Relaxed structures: BaAgO2

The outermost plane of Ba on both faces of a (001) film of BaAgO2 was replaced by Mg, K or Rb. The film has 16 atoms in its cell. They relaxed, at the in-plane lattice that an earlier step gave it.

A (001) film of BaAgO2, about 9 Å thick (on the ordered crystal's own axes), relaxed in PBE (Quantum ESPRESSO):
16
Lattice="8.9473 0 0 -0.8525 3.8115 0 0 0 19.5572" pbc="T T F"
Ag 6.922 3.549 6.331
O 0.917 0.205 6.528
Ba 2.385 2.534 6.56
O 4.896 3.096 6.774
O 2.982 0.667 8.453
Ba 5.66 1.266 8.512
Ag 0.981 0.219 8.589
O 7.089 3.587 8.925
O 1.006 0.225 10.632
Ba 2.434 2.546 11.045
Ag 7.114 3.592 10.968
O 5.113 3.145 11.104
O 3.199 0.716 12.783
Ba 5.71 1.277 12.997
O 7.177 3.606 13.029
Ag 1.172 0.262 13.227

A (001) film of BaAgO2, about 9 Å thick (on the ordered crystal's own axes), with Mg for the outermost Ba, relaxed in PBE (Quantum ESPRESSO):
16
Lattice="8.9473 0 0 -0.8525 3.8115 0 0 0 19.8589" pbc="T T F"
Ag 6.563 3.469 6.457
O 0.481 0.108 6.639
O 4.556 3.02 7.188
Mg 2.679 2.6 7.326
O 2.818 0.63 8.139
Ag 0.818 0.183 8.596
Ba 5.715 1.278 8.708
O 6.997 3.566 9.204
O 1.098 0.246 10.655
Ba 2.38 2.533 11.151
Ag 7.277 3.629 11.263
O 5.277 3.181 11.72
Mg 5.416 1.211 12.533
O 3.539 0.791 12.671
O 7.613 3.704 13.22
Ag 1.531 0.343 13.402

A (001) film of BaAgO2, about 9 Å thick (on the ordered crystal's own axes), with K for the outermost Ba, relaxed in PBE (Quantum ESPRESSO):
16
Lattice="8.9473 0 0 -0.8525 3.8115 0 0 0 19.8589" pbc="T T F"
Ag 7.056 3.579 6.555
K 2.395 2.537 6.666
O 0.941 0.211 6.764
O 5.122 3.147 6.873
Ba 5.595 1.251 8.737
Ag 1.047 0.234 8.808
O 3.021 0.676 8.91
O 7.125 3.595 9.015
O 0.97 0.217 10.844
O 5.074 3.136 10.949
Ba 2.5 2.56 11.122
Ag 7.048 3.577 11.051
O 2.973 0.665 12.986
O 7.154 3.601 13.095
K 5.7 1.275 13.193
Ag 1.039 0.232 13.304

A (001) film of BaAgO2, about 9 Å thick (on the ordered crystal's own axes), with Rb for the outermost Ba, relaxed in PBE (Quantum ESPRESSO):
16
Lattice="8.9473 0 0 -0.8525 3.8115 0 0 0 19.8589" pbc="T T F"
Rb 2.423 2.543 6.473
Ag 7.053 3.579 6.555
O 0.924 0.207 6.76
O 5.131 3.149 6.87
Ag 1.049 0.235 8.808
Ba 5.594 1.251 8.751
O 3.021 0.676 8.93
O 7.126 3.595 9.015
O 0.969 0.217 10.844
O 5.074 3.136 10.929
Ba 2.5 2.56 11.108
Ag 7.046 3.577 11.051
O 2.964 0.663 12.989
O 7.171 3.605 13.099
Ag 1.042 0.233 13.304
Rb 5.672 1.269 13.386
